Sr2NiI6 (C2/m)

This crystal was modelled from Sr2MgI6 (C2/m) by replacing Mg by Ni.

r2SCAN+rVV10: meta-GGA DFT (our DFT code), gave the structure
HSE06: hybrid DFT (our DFT code), at the r2SCAN+rVV10 geometry
rVV10: plane-wave DFT (our DFT code), relaxed for itself

Computing times, on virtual CPUs of a shared AMD EPYC server
Method | k-points | One run
r2SCAN+rVV10 (our DFT code) | 8×8×3 | 1.7 min on 4 CPUs
rVV10 (our DFT code) | 8×8×3 | 2.1 min on 2 CPUs
r2SCAN (our DFT code) | 8×8×3 | 2.2 min on 2 CPUs
HSE06 (our DFT code) | 8×8×3 | 1.7 min on 16 CPUs
PBEsol+DMFT (w2dynamics) | 8×8×4 | not given
One run is the wall time to compute the 9-atom cell from scratch, at fixed geometry with those k-points, plus any analysis of its bands, orbitals and charges, which differs between methods. DMFT's k-points and times are for primitive cells, which can have fewer atoms, and one run covers its bands and all the iterations of its loop.

An atom moved by 1.1 Å as the cell relaxed, so its bonds may not be those that it was built with. The cell's proportions changed by 22% as it relaxed. Spin-orbit coupling is left out of the properties listed below, though the crystal holds I. The formation energy's elemental references include the I2 molecule. Bulk Sr2NiI6 was computed with parallel spins. At its relaxed geometry under rVV10, the lower of two antiparallel starts ends within 15 meV per magnetic atom, so the true order is left open.

The crystal is monoclinic, C2/m (No. 12), with a = 13.831 Å, b = 4.437 Å, c = 10.398 Å, β = 92.7°. Its sites are Ni 2a (0, 0, 0); Sr 4i (0.2568, 0, 0.7272); I 4i (0.0635, 0, 0.2414), 4i (0.3630, 0, 0.4399), 4i (0.3657, 0, 0.0489).

At 0 K, r2SCAN+rVV10 finds it unstable, with imaginary vibration at the zone centre (down to 34i cm⁻¹).

Property | r2SCAN+rVV10 | HSE06 | rVV10
Band gap (eV) | 0.52 | 1.72 | 0.00
Formation energy (eV/atom) | −1.610 | n/a | −1.479
Spin moment per atom (μB) | 0.22 | 0.22 | 0.22
Volume per atom (Å³) | 35.41 | n/a | 35.90
Bulk modulus (GPa) | n/a | n/a | 23
Harmonic-mean electron mass (m_e) | 1.690 | 0.796 | n/a

In r2SCAN+rVV10 the valence edge is mainly I p; the conduction edge is mainly Ni d. Local-orbital PBEsol in the program CP2K has no result, as it didn't converge within the allowed steps. Dynamical mean-field theory (PBEsol+DMFT in w2dynamics; U = 8.9 eV and J = 0.93 eV on Ni d; a static U of 3 eV on I p) describes the paramagnet at 600 K. Such results depend on U and J, and a gap is typically 0.6 eV off. The paramagnet is an insulator, whose states are 15% Ni d just below the gap and 55% just above. It has a gap of about 3.6 eV and unscreened d moments of up to 1.9 μB.